Relaxed structures: MnAsS4

One point defect at a time was put into a sheet of MnAsS4: As-on-S antisite (next to 1 As and 2 Mn); Mn vacancy; S-on-As antisite. The perfect cell has 36 atoms. Its lattice was held, and the atoms relaxed.

A neutral As-on-S antisite (next to 1 As and 2 Mn) in a sheet of MnAsS4, 36-atom cell, spin-polarized, relaxed in r2SCAN:
36
Lattice="-5.9516 10.2023 0 -5.9516 -10.2023 0 0 0 15.7492" pbc="T T F"
S -4.046 -6.815 6.535
S -6.952 -5.024 6.505
S -4.078 -3.417 6.503
S -9.997 0.013 6.535
S -4.081 -0.001 6.504
S -4.081 3.402 6.504
S -4.078 6.818 6.503
S -6.952 8.425 6.505
S -6.869 -8.502 6.573
S -6.897 -1.677 6.577
S -6.945 1.7 6.641
S -6.897 5.078 6.577
Mn -5.955 -6.778 7.847
As -8.921 -5.08 7.832
As -2.969 -1.721 7.832
Mn -5.955 10.179 7.847
Mn -5.959 -3.41 7.853
As -8.922 -1.682 7.875
Mn -5.937 -0.008 7.888
As -2.964 1.7 7.863
Mn -5.937 3.409 7.888
As -8.922 5.083 7.875
Mn -5.959 6.811 7.853
As -8.951 1.7 7.98
S -7.832 -6.786 9.21
S -4.999 -5.09 9.166
S -7.83 -3.415 9.214
S -4.985 -1.714 9.159
S -1.88 -0.015 9.21
S -4.975 1.7 9.179
S -4.985 5.115 9.159
S -7.83 6.815 9.214
S -4.999 8.49 9.166
S -7.796 -0.036 9.268
S -7.796 3.437 9.268
As -5.083 -8.502 9.376

A neutral As-on-S antisite (next to 1 As and 2 Mn) in a sheet of MnAsS4, 36-atom cell, spin-polarized, relaxed in PBEsol:
36
Lattice="-5.8964 10.038 0 -5.8964 -10.038 0 0 0 15.7492" pbc="T T F"
S -4.031 -6.708 6.542
S -6.873 -4.956 6.534
S -4.06 -3.368 6.519
S -9.927 0.016 6.542
S -4.066 0 6.514
S -4.066 3.346 6.514
S -4.06 6.714 6.519
S -6.873 8.302 6.534
S -6.812 -8.365 6.577
S -6.833 -1.654 6.597
S -6.833 5 6.597
S -6.883 1.673 6.667
Mn -5.899 -6.675 7.828
As -8.845 -5.001 7.839
As -2.948 -1.691 7.839
Mn -5.899 10.021 7.828
Mn -5.902 -3.36 7.855
As -8.835 -1.653 7.879
Mn -5.883 -0.008 7.887
As -2.94 1.673 7.851
Mn -5.883 3.354 7.887
As -8.835 4.999 7.879
Mn -5.902 6.706 7.855
As -8.875 1.673 7.995
S -4.953 -5.023 9.145
S -4.94 -1.692 9.141
S -4.94 5.038 9.141
S -4.953 8.369 9.145
S -7.73 -6.684 9.189
S -7.732 -3.358 9.202
S -1.834 -0.008 9.189
S -4.926 1.673 9.154
S -7.732 6.704 9.202
S -7.695 -0.041 9.263
S -7.695 3.387 9.263
As -5.075 -8.365 9.371

A neutral Mn vacancy in a sheet of MnAsS4, 36-atom cell, spin-polarized, relaxed in r2SCAN:
35
Lattice="-5.9516 10.2023 0 -5.9516 -10.2023 0 0 0 15.7492" pbc="T T F"
S -9.842 0 6.437
S -7.025 -8.337 6.526
S -4.06 -6.832 6.498
S -4.074 -3.43 6.536
S -4.028 0 6.535
S -4.074 3.43 6.536
S -4.06 6.832 6.498
S -7.025 8.337 6.526
S -6.924 -5.078 6.571
S -6.919 -1.705 6.597
S -6.919 1.705 6.597
S -6.924 5.078 6.571
As -9.037 -1.635 7.835
As -9.037 1.635 7.835
Mn -5.952 -6.85 7.875
As -2.976 -5.101 7.875
Mn -5.952 -3.415 7.875
As -2.867 -1.635 7.914
Mn -5.952 0 7.875
As -2.867 1.635 7.914
Mn -5.952 3.415 7.875
As -2.976 5.101 7.875
Mn -5.952 6.85 7.875
S -4.878 -8.337 9.223
S -4.979 -5.078 9.179
S -7.829 -3.43 9.213
S -4.984 -1.705 9.152
S -7.875 0 9.214
S -4.984 1.705 9.152
S -7.829 3.43 9.213
S -4.979 5.078 9.179
S -4.878 8.337 9.223
S -7.843 -6.832 9.251
S -2.061 0 9.312
S -7.843 6.832 9.251

A neutral Mn vacancy in a sheet of MnAsS4, 36-atom cell, spin-polarized, relaxed in PBEsol:
35
Lattice="-5.8964 10.038 0 -5.8964 -10.038 0 0 0 15.7492" pbc="T T F"
S -6.91 -8.078 6.525
S -4.07 -6.698 6.526
S -4.08 -3.378 6.53
S -9.925 0 6.52
S -4.025 0 6.544
S -4.08 3.378 6.53
S -4.07 6.698 6.526
S -6.91 8.078 6.525
S -6.838 -4.982 6.607
S -6.851 -1.658 6.593
S -6.851 1.658 6.593
S -6.838 4.982 6.607
As -8.915 -1.625 7.816
As -8.915 1.625 7.816
Mn -5.896 -6.791 7.875
As -2.948 -5.019 7.875
Mn -5.896 -3.341 7.875
As -2.878 -1.625 7.933
Mn -5.896 0 7.875
As -2.878 1.625 7.933
Mn -5.896 3.341 7.875
As -2.948 5.019 7.875
Mn -5.896 6.791 7.875
S -4.955 -4.982 9.143
S -4.955 4.982 9.143
S -4.883 -8.078 9.224
S -7.723 -6.698 9.223
S -7.713 -3.378 9.22
S -4.942 -1.658 9.157
S -7.768 0 9.205
S -1.867 0 9.23
S -4.942 1.658 9.157
S -7.713 3.378 9.22
S -7.723 6.698 9.223
S -4.883 8.078 9.224

A neutral S-on-As antisite in a sheet of MnAsS4, 36-atom cell, spin-polarized, relaxed in r2SCAN:
36
Lattice="-5.9516 10.2023 0 -5.9516 -10.2023 0 0 0 15.7492" pbc="T T F"
S -4.048 -6.844 6.531
S -4.076 -3.404 6.516
S -10 0.042 6.531
S -4.084 0.001 6.517
S -4.084 3.4 6.517
S -4.076 6.805 6.516
S -6.896 -8.502 6.572
S -6.89 -5.107 6.569
S -6.897 -1.698 6.573
S -6.927 1.7 6.575
S -6.897 5.099 6.573
S -6.89 8.508 6.569
Mn -5.953 -10.198 7.879
Mn -5.953 -6.806 7.879
As -8.927 -5.089 7.875
Mn -5.952 -3.401 7.875
As -8.927 -1.669 7.875
As -2.976 -1.712 7.875
Mn -5.951 0.004 7.87
S -8.927 1.7 7.875
As -2.976 1.7 7.875
Mn -5.951 3.397 7.87
As -8.927 5.069 7.875
Mn -5.952 6.802 7.875
S -4.977 -8.502 9.175
S -7.819 -6.802 9.233
S -5.006 -5.103 9.177
S -7.827 -3.397 9.233
S -5.013 -1.694 9.181
S -7.855 0.042 9.219
S -1.867 0.001 9.233
S -5.007 1.7 9.177
S -7.855 3.359 9.219
S -5.013 5.095 9.181
S -7.827 6.798 9.233
S -5.006 8.504 9.177

A neutral S-on-As antisite in a sheet of MnAsS4, 36-atom cell, spin-polarized, relaxed in PBEsol:
36
Lattice="-5.8964 10.038 0 -5.8964 -10.038 0 0 0 15.7492" pbc="T T F"
S -4.032 -6.753 6.55
S -4.058 -3.361 6.535
S -4.07 0.004 6.529
S -9.928 0.061 6.55
S -4.07 3.342 6.529
S -4.058 6.707 6.535
S -6.836 -8.365 6.599
S -6.823 -5.028 6.592
S -6.836 -1.674 6.595
S -6.872 1.673 6.591
S -6.836 5.02 6.595
S -6.823 8.374 6.592
Mn -5.898 -6.697 7.882
As -8.845 -5.009 7.875
Mn -5.896 -3.346 7.875
As -2.948 -1.683 7.875
As -8.845 -1.635 7.875
Mn -5.894 0.005 7.867
Mn -0.002 0.005 7.882
S -8.845 1.673 7.875
As -2.948 1.673 7.875
Mn -5.894 3.341 7.867
As -8.845 4.981 7.875
Mn -5.896 6.692 7.875
S -4.921 -8.365 9.158
S -7.723 -6.696 9.221
S -4.956 -5.018 9.154
S -7.734 -3.331 9.214
S -4.97 -1.664 9.157
S -1.827 0.004 9.221
S -7.761 0.061 9.199
S -4.957 1.673 9.15
S -7.761 3.285 9.199
S -4.97 5.01 9.157
S -7.734 6.677 9.214
S -4.956 8.364 9.154
